Relaxed structures: LuTaO4

In LuTaO4, one Lu atom in 4 was replaced by Sr, Y or Hf. All runs used one cell of 24 atoms, in which the atoms and the lattice relaxed.

Sr substituting for Lu in LuTaO4 (P2/c), 1 in 4, spin-polarized, relaxed in r2SCAN:
24
Lattice="-4.5713 0 -5.2856 5.0949 5.5211 -0.0053 5.0949 -5.5211 -0.0053" pbc="T T T"
O -0.902 2.528 -5.187
O 1.92 3.159 -5.206
O -3.375 0.533 -4.774
O 1.761 0.402 -4.648
Ta 2.94 -3.805 -3.971
Lu 5.434 -1.245 -4.037
Ta 2.94 1.672 -3.971
Lu 0.446 -1.245 -3.905
O 4.12 0.402 -3.294
O -0.935 0.533 -3.157
O 1.687 -2.993 -2.749
O 3.96 3.159 -2.736
O 4.054 -2.365 -2.576
O 1.686 2.283 -2.563
O 6.647 -0.541 -2.29
O 1.45 -0.5 -2.034
Ta 2.662 3.818 -1.382
Ta 2.695 -1.703 -1.269
Lu 0.131 1.28 -1.323
Sr 5.226 1.274 -1.328
O 9.001 -0.5 -0.622
O 3.804 -0.541 -0.366
O 3.671 -3.238 -0.087
O 6.398 -2.365 -0.08

Sr substituting for Lu in LuTaO4 (P2/c), 1 in 4, spin-polarized, relaxed in PBEsol:
24
Lattice="-4.5513 0 -5.2533 5.0869 5.4629 -0.0177 5.0869 -5.4629 -0.0177" pbc="T T T"
O -0.875 2.517 -5.151
O 1.932 3.108 -5.216
O 1.774 0.367 -4.65
O -3.361 0.499 -4.745
Ta 2.945 -3.771 -3.962
Lu 5.452 -1.249 -4.021
Ta 2.945 1.646 -3.962
Lu 0.439 -1.249 -3.903
O 4.116 0.367 -3.274
O -0.923 0.499 -3.144
O 1.679 -2.946 -2.755
O 3.958 3.108 -2.708
O 4.057 -2.373 -2.557
O 1.661 2.294 -2.601
O 6.645 -0.502 -2.292
O 1.446 -0.469 -2.04
Ta 2.664 3.787 -1.372
Ta 2.691 -1.676 -1.281
Lu 0.134 1.282 -1.318
Sr 5.221 1.272 -1.335
O 8.996 -0.469 -0.63
O 3.796 -0.502 -0.379
O 3.694 -3.169 -0.052
O 6.385 -2.373 -0.114

Y substituting for Lu in LuTaO4 (P2/c), 1 in 4, relaxed in r2SCAN:
24
Lattice="-4.5284 0 -5.2002 5.0688 5.4316 -0.0239 5.0688 -5.4316 -0.0239" pbc="T T T"
O -0.818 -3.088 -5.212
O -0.822 2.379 -5.187
O 1.754 0.434 -4.711
O -3.328 0.459 -4.706
Lu 5.467 -1.257 -3.954
Ta 2.94 -3.782 -3.93
Lu 0.413 -1.257 -3.906
Ta 2.94 1.649 -3.93
O 4.126 0.434 -3.149
O -0.931 0.459 -3.106
O 1.633 -3.053 -2.65
O 3.996 -2.35 -2.607
O 1.629 2.343 -2.624
O 3.983 3.074 -2.622
O 6.556 -0.457 -2.168
O 1.471 -0.455 -2.103
Ta 2.677 -1.649 -1.315
Lu 0.135 1.258 -1.306
Y 5.204 1.267 -1.33
Ta 2.662 3.783 -1.321
O 8.936 -0.455 -0.557
O 3.852 -0.457 -0.492
O 6.412 -2.35 -0.053
O 6.425 3.074 -0.038

Y substituting for Lu in LuTaO4 (P2/c), 1 in 4, relaxed in PBEsol:
24
Lattice="-4.5092 0 -5.1745 5.0588 5.3899 -0.0339 5.0588 -5.3899 -0.0339" pbc="T T T"
O -0.797 -3.045 -5.175
O -0.802 2.374 -5.155
O -3.314 0.434 -4.685
O 1.757 0.411 -4.703
Ta 2.942 -3.757 -3.923
Lu 0.417 -1.255 -3.897
Lu 5.466 -1.255 -3.95
Ta 2.942 1.633 -3.923
O -0.92 0.434 -3.094
O 4.126 0.411 -3.143
O 1.626 -3.016 -2.657
O 3.999 -2.351 -2.592
O 1.621 2.345 -2.637
O 3.985 3.035 -2.605
O 6.544 -0.432 -2.173
O 1.47 -0.431 -2.102
Ta 2.673 -1.632 -1.317
Lu 0.137 1.256 -1.302
Y 5.196 1.262 -1.336
Ta 2.66 3.758 -1.321
O 8.923 -0.431 -0.57
O 3.848 -0.432 -0.499
O 6.393 -2.351 -0.08
O 6.408 3.035 -0.067

Hf substituting for Lu in LuTaO4 (P2/c), 1 in 4, spin-polarized, relaxed in r2SCAN:
24
Lattice="-4.5281 0 -5.1929 5.044 5.3364 -0.0027 5.044 -5.3364 -0.0027" pbc="T T T"
O -0.8 -2.955 -5.179
O 1.898 -2.331 -5.18
O -0.805 2.249 -5.19
O 1.562 0.486 -4.777
O -3.293 0.372 -4.745
Ta 2.909 -3.771 -3.898
Lu 0.358 -1.241 -3.938
Lu 5.46 -1.241 -3.858
Ta 2.909 1.61 -3.898
O -0.977 0.372 -3.046
O 4.256 0.486 -3.019
O 1.579 -3.088 -2.604
O 3.92 -2.331 -2.616
O 1.574 2.381 -2.615
O 4.058 2.97 -2.433
O 1.506 -0.397 -2.192
O 6.499 -0.381 -2.049
Ta 2.631 -1.607 -1.323
Lu 0.129 1.242 -1.299
Hf 5.173 1.253 -1.302
Ta 2.671 3.729 -1.278
O 3.847 -0.381 -0.554
O 8.84 -0.397 -0.412
O 6.288 2.97 -0.17

Hf substituting for Lu in LuTaO4 (P2/c), 1 in 4, spin-polarized, relaxed in PBEsol:
24
Lattice="-4.4766 0 -5.1307 5.0269 5.3147 -0.0377 5.0269 -5.3147 -0.0377" pbc="T T T"
O -0.751 -2.953 -5.13
O -0.762 2.265 -5.141
O -3.239 0.346 -4.684
O 1.687 0.47 -4.715
Ta 2.926 -3.724 -3.895
Lu 0.406 -1.231 -3.897
Lu 5.447 -1.231 -3.893
Ta 2.926 1.695 -3.895
O 4.166 0.47 -3.075
O -0.962 0.346 -3.031
O 1.587 -3.05 -2.612
O 3.934 -2.323 -2.589
O 1.577 2.362 -2.622
O 4.103 2.884 -2.434
O 1.48 -0.39 -2.143
O 6.432 -0.352 -2.073
Ta 2.63 -1.59 -1.289
Lu 0.138 1.233 -1.292
Hf 5.164 1.23 -1.33
Ta 2.672 3.724 -1.333
O 3.897 -0.352 -0.586
O 8.849 -0.39 -0.516
O 6.226 2.884 -0.226
O 6.395 -2.323 -0.071
